Orthorhombic Pb2GeZnTe4 from first principles

Pb2GeZnTe4 was derived from Pb2SnHgTe4 (Cmmm; itself made from PbTe by substitution) by replacing Sn by Ge, then replacing Hg by Zn.

VASP relaxed the cell in r2SCAN, with PBE PAW potentials (Zn, Ge_d, Te, Pb_d), a 500 eV cutoff, Gaussian smearing of 0.1 eV. A copy was also relaxed with PBEsol (VASP) and the machine-learned potential PET-OMat-S.

Computing times, on virtual CPUs of a shared Intel Xeon server
Method | k-points | One run
r2SCAN (VASP) | 5×5×8 | not given
r2SCAN (GPAW) | 5×5×8 | 2.2 min on 8 CPUs
PBEsol (VASP) | 5×5×8 | not given
HSE06 (VASP) | 6×6×8 | not given
PET-OMat-S | n/a | under 1 s on 1 CPU
One run is the wall time to compute the 8-atom cell from scratch, at fixed geometry with those k-points, plus any analysis of its bands, orbitals and charges, which differs between methods. HSE06 (VASP) takes its exact exchange from every second k-point along each axis.

A machine-learned potential finds that this structure, once disturbed, distorts and gains at least 81 meV per atom. The density of states is a broadened average over interpolated bands, and can be 20% or more from the value at the Fermi level itself.

The crystal is orthorhombic (Cmmm). Its primitive cell in POSCAR format:
Pb2GeZnTe4
1.0
4.48 -6.1652 0
4.48 6.1652 0
0 0 4.4702
Ge Te Zn Pb
1 4 1 2
Direct
0.5 0.5 0.5
0.7354 0.7354 0
0.2239 0.7761 0.5
0.7761 0.2239 0.5
0.2646 0.2646 0
0 0 0.5
0.5 0 0
0 0.5 0

At 0 K, PET-OMat-S finds it unstable, with imaginary vibration at the zone centre (down to 99i cm⁻¹).

Formation energy (eV/atom): r2SCAN gives −0.209, PBEsol gives −0.146, PET-OMat-S gives −0.188
Volume per atom (Å³): r2SCAN gives 30.87, PBEsol gives 29.25, PET-OMat-S gives 31.62
Bulk modulus (GPa): PET-OMat-S gives 32
Density of states at E_F (states/eV per atom): r2SCAN gives 0.09, PBEsol gives 0.21

It has no band gap in r2SCAN, and the states at the Fermi level are mainly Te p. It has none in HSE06 either.